Computed properties of Ca2CdPt4Ge3 (P-4m2)

This crystal was derived from Ca2MgPt4Ge3 (P-4m2) by replacing Mg by Cd.

How was it computed?
The geometry is from r2SCAN (our DFT code, 500 eV cutoff) under symmetry constraints. Values from the hybrid HSE06 (our DFT code), PBEsol (our DFT code) and the machine-learned potential MACE-MPA-0 follow a separate relaxation.

Computing times, on virtual CPUs of a shared Intel Xeon server
Method | k-points | One run
r2SCAN (our DFT code) | 7×7×3 | 2 min on 1 CPU
PBEsol (our DFT code) | 7×7×3 | 55 s on 1 CPU
revTPSS (VASP) | 7×7×3 | not given
MS-B86bl (VASP) | 7×7×3 | not given
HISS (our DFT code) | 7×7×3 | 2.3 min on 6 CPUs
HSE06 (our DFT code) | 7×7×3 | 2 min on 6 CPUs
MACE-MPA-0 | n/a | under 1 s on 1 CPU
One run is the wall time to compute the 10-atom cell from scratch, at fixed geometry with those k-points, plus any analysis of its bands, orbitals and charges, which differs between methods.

r2SCAN: This metal's shear constants change too much with the k-mesh or smearing to give. HSE06 tends to make a metal's bands too wide and its moments too large, so a GGA is often nearer to measurement. The density of states is a broadened average over interpolated bands, and can be 20% or more from the value at the Fermi level itself.

Where are the atoms?
The crystal is tetragonal (P-4m2). Its primitive cell in extended XYZ format, in Å:
10
Lattice="0 -3.0293 3.0293 0 3.0293 3.0293 -10.5837 0 0" pbc="T T T"
Cd 0 0 0
Ca -2.691 1.515 1.515
Ca -7.893 -1.515 1.515
Ge 0 0 3.029
Ge -6.613 1.515 1.515
Ge -3.971 -1.515 1.515
Pt -5.292 0 3.029
Pt -5.292 0 0
Pt -9.008 1.515 1.515
Pt -1.575 -1.515 1.515

What does the calculation predict?
Property | Method and value
Formation energy (eV/atom) | r2SCAN gives −0.782, HSE06 gives −0.804, PBEsol gives −0.728, MACE-MPA-0 gives −0.729
Volume per atom (Å³) | r2SCAN gives 19.43, HSE06 gives 19.51, PBEsol gives 19.05, MACE-MPA-0 gives 19.75
Bulk modulus (GPa) | r2SCAN gives 110, HSE06 gives 89, MACE-MPA-0 gives 87
Density of states at E_F (states/eV per atom) | r2SCAN gives 0.47, HSE06 gives 0.39, PBEsol gives 0.54
Highest phonon at Γ (cm⁻¹) | HSE06 gives 249, PBEsol gives 257, MACE-MPA-0 gives 226

It has no band gap in r2SCAN. It has none in HISS or HSE06 either.

What is known of its stability?
At 0 K, PBEsol finds almost no stiffness against one strain.